Relaxed structures: AmI2

Films of AmI2 with (001) faces were cut to different thicknesses. Each has the bulk's composition, and bare surfaces. The in-plane lattice was held at the bulk's, and all atoms relaxed.

The (001) surface of AmI2 (P21/c), 7.6 Å film, spin-polarized, relaxed in PBEsol:
12
Lattice="7.2334 0 0 0 8.0551 0 0 0 20.0078" pbc="T T F"
I 3.931 7.934 6.517
I 6.695 2.471 7.881
I 6.879 6.11 8.023
Am 1.622 0.373 8.274
I 3.171 3.004 9.154
Am 5.178 0.247 9.536
Am 0.549 4.275 10.472
I 2.556 7.032 10.854
Am 4.105 4.4 11.733
I 6.081 2.082 11.984
I 6.265 6.499 12.127
I 1.795 3.906 13.491

The (001) surface of AmI2 (P21/c), 11.4 Å film, spin-polarized, relaxed in PBEsol:
18
Lattice="7.2334 0 0 0 8.0551 0 0 0 23.8167" pbc="T T F"
I 4.027 0.811 6.451
Am 1.354 7.766 7.329
I 0.054 2.334 8.026
I 6.207 5.892 8
Am 5.08 0.472 9.498
I 2.248 7.191 10.152
I 3.56 3.201 10.263
Am 0.629 4.438 10.444
I 6.816 1.794 11.925
I 5.642 6.261 11.891
Am 4.595 3.617 13.373
I 1.665 4.854 13.554
I 2.976 0.864 13.665
Am 0.145 7.584 14.319
I 6.251 2.164 15.817
I 5.17 5.721 15.791
Am 3.871 0.289 16.488
I 1.197 7.244 17.366

The (001) surface of AmI2 (P21/c), 15.2 Å film, spin-polarized, relaxed in PBEsol:
24
Lattice="7.2334 0 0 0 8.0551 0 0 0 27.6257" pbc="T T F"
I 4.027 0.785 6.478
Am 1.376 7.748 7.406
I 0.044 2.317 8.037
I 6.216 5.874 7.998
Am 5.087 0.437 9.519
I 2.239 7.198 10.245
I 3.536 3.146 10.291
Am 0.621 4.43 10.447
I 6.835 1.78 11.925
I 5.627 6.232 11.891
Am 4.531 3.554 13.366
I 1.64 4.83 13.561
I 3.082 0.802 14.065
Am 0.191 7.582 14.259
I 6.329 2.204 15.734
I 5.12 5.808 15.7
Am 4.102 0.402 17.179
I 1.186 7.174 17.335
I 2.483 3.171 17.381
Am 6.869 4.464 18.106
I 5.74 1.846 19.628
I 4.679 6.344 19.589
Am 3.346 3.72 20.219
I 0.696 4.812 21.148
